Triclinic KMnSiO4 from first principles

The starting structure is that of KAlSiO4 (P63), with Al replaced by Mn.

VASP relaxed the atoms and the lattice in PBE+U, with PBE PAW potentials (O, Si, K_sv, Mn_pv), a 520 eV cutoff, Gaussian smearing of 0.05 eV, U = 3.9 eV on Mn d and 5×5×3 k-points along the computed cell's own vectors. r2SCAN was run once at that geometry, with no U, from the same starting spins. The spins are collinear and spin–orbit coupling is left out, so no moment has an orbital part. An atom's moment is the part within a sphere round it, so the atoms' moments needn't add up to the cell's. In a test, such moments on V to Ni lay typically 0.2 to 0.4 μB from measured ordered moments. In a test, a search of spin orders like the one below ended with antiparallel spins for three in four known antiferromagnets, and with parallel ones for seven in eight ferromagnets.

Computing times, on virtual CPUs of a shared Intel Xeon server
Method | k-points | Work | Runs | Total CPU time
PBE+U (VASP) | 5×5×3 | 1 cell of 14 atoms, relaxed | 31 | 7.4 h
r2SCAN (VASP) | 5×5×3 | 1 cell of 14 atoms, fixed geometry | 1 | 50 min
A total includes any relaxation, mostly from another method's geometry, and further runs for band edges, spin states, other properties or references, whose cells and meshes can differ.

The PBE+U formation energy is against the pure elements, each relaxed by the same method but with no U on Mn. It includes the fitted corrections of Wang et al. (2021) that the Materials Project uses: −0.687 eV for each O and −1.668 eV for each Mn. In a test on known compounds, such values lay typically 0.05 eV per atom from measured enthalpies, and over 0.18 in one case of ten. It doesn't show whether the crystal is stable against other compounds.

The crystal is triclinic, P1 (No. 1), with a = 5.119 Å, b = 5.333 Å, c = 8.739 Å, α = 90.1°, β = 91.4°, γ = 114.2°. These and the sites are of the conventional cell, and the computed one has 14 atoms.

Element | Site | Position | Spin moment in PBE+U (μB) | Spin moment in r2SCAN (μB)
O | 1a | 0.3392, 0.3993, 0.0293 | 0.00 | 0.03
O | 1a | 0.5312, 0.0840, 0.4477 | 0.00 | 0.03
O | 1a | 0.0717, 0.3971, 0.5492 | −0.01 | 0.02
O | 1a | 0.9777, 0.6437, 0.9785 | 0.00 | 0.03
O | 1a | 0.5322, 0.9584, 0.0350 | −0.01 | 0.02
O | 1a | 0.6892, 0.6226, 0.5313 | 0.00 | 0.03
O | 1a | 0.1904, 0.6382, 0.2567 | 0.02 | 0.05
O | 1a | 0.6433, 0.2245, 0.7414 | 0.00 | 0.03
Si | 1a | 0.2692, 0.6650, 0.0739 | 0.02 | 0.02
Si | 1a | 0.7291, 0.3357, 0.5657 | 0.02 | 0.02
K | 1a | 0.0008, 0.0540, 0.2646 | 0.00 | 0.00
K | 1a | 0.0336, 0.9908, 0.7560 | 0.00 | 0.00
Mn | 1a | 0.6410, 0.3174, 0.9534 | 3.81 | 3.65
Mn | 1a | 0.3694, 0.6911, 0.4543 | 3.80 | 3.65

Property | Method and value
Net spin moment of the 14-atom cell | PBE+U gives 8.00 μB, r2SCAN gives 8.00 μB
Formation energy | PBE+U gives −2.523 eV/atom
Volume | PBE+U gives 15.54 Å³ per atom

In PBE+U the state given has parallel spins, and a gap at the computed k-points. Its spins started with sizes of 5 μB on Mn. The crystal was first relaxed from a start with parallel spins, and two other patterns of signs were then tried at that geometry. The first state was taken further. The nearest other had antiparallel spins that cancel, and lay 12 meV per atom of Mn above it. An order that wasn't tried may lie lower. While the symmetry was kept, the lowest of these states had partly filled d levels and no gap. So it was relaxed again with no symmetry, which lets the d orbitals fill otherwise. That lowered it by 50 meV per atom, and gave the structure and values here. The orders weren't compared again. Any distortions of under 0.02 Å were then averaged out. The crystal started in the space group P63 and ended in P1. That change may belong to this one state at 0 K, and need not be seen in a sample.